Ti2AgAl8 (P4/mmm)

Ti2AgAl8 was built from Ti2PdAl8 (P4/mmm) by replacing Pd by Ag.

Method
r2SCAN: meta-GGA DFT (our DFT code), gave the structure
PBEsol: plane-wave DFT (our DFT code), relaxed for itself

Computing times, on virtual CPUs of a shared AMD EPYC server
Method | k-points | One run
r2SCAN (our DFT code) | 8×8×3 | 30 s on 1 CPU
PBEsol (our DFT code) | 8×8×3 | 22 s on 1 CPU
SCAN (VASP) | 8×8×3 | not given
HSE06 (our DFT code) | 8×8×3 | 46 s on 4 CPUs
PBEsol+DMFT (w2dynamics) | 10×10×4 | not given
One run is the wall time to compute the 11-atom cell from scratch, at fixed geometry with those k-points, plus any analysis of its bands, orbitals and charges, which differs between methods. DMFT's k-points and times are for primitive cells, which can have fewer atoms, and one run covers its bands and all the iterations of its loop.

The resistivity is only the part that phonons cause in a perfect, ordered crystal, by the Boltzmann equation with harmonic phonons and no thermal expansion. In tests, half of 74 compounds measured 1.1 to 2 times r2SCAN's value, or 1.2 to 2.1 times PBEsol's, in part from their defects. A quarter measured more, carbides often several times as much, and a few about a third less than was computed. The mean over directions is the inverse of the mean conductivity, and is near a polycrystal's value.

Structure
The crystal is tetragonal (P4/mmm). Its primitive cell in POSCAR format:
Ti2AgAl8
1.0
3.9246 0 0
0 3.9246 0
0 0 11.7383
Al Ti Ag
8 2 1
Direct
0 0.5 0.5
0.5 0 0.5
0.5 0.5 0.3219
0.5 0.5 0.6781
0 0.5 0.1554
0 0.5 0.8446
0.5 0 0.1554
0.5 0 0.8446
0 0 0.336
0 0 0.664
0 0 0

Properties
Method | Formation energy (eV/atom) | Volume per atom (Å³) | Resistivity from phonons at 300 K (mean over directions), in μΩ cm | Bulk modulus (GPa)
r2SCAN | −0.239 | 16.44 | 25.9 | n/a
PBEsol | −0.228 | 16.31 | 30.6 | 101

It has no band gap in r2SCAN. It has none in HSE06 either. The force field EAM disagrees on the volume per atom, giving 17.91 Å³. Dynamical mean-field theory (PBEsol+DMFT in w2dynamics; U = 3.7 eV and J = 0.57 eV on Ti d) describes the paramagnet at 600 K. Such results depend on U and J. The paramagnet is a Fermi liquid. It has a mass enhancement of 1.1 and no large unscreened d moment.

Stability
At 0 K, r2SCAN finds no imaginary vibration in a supercell of 198 atoms.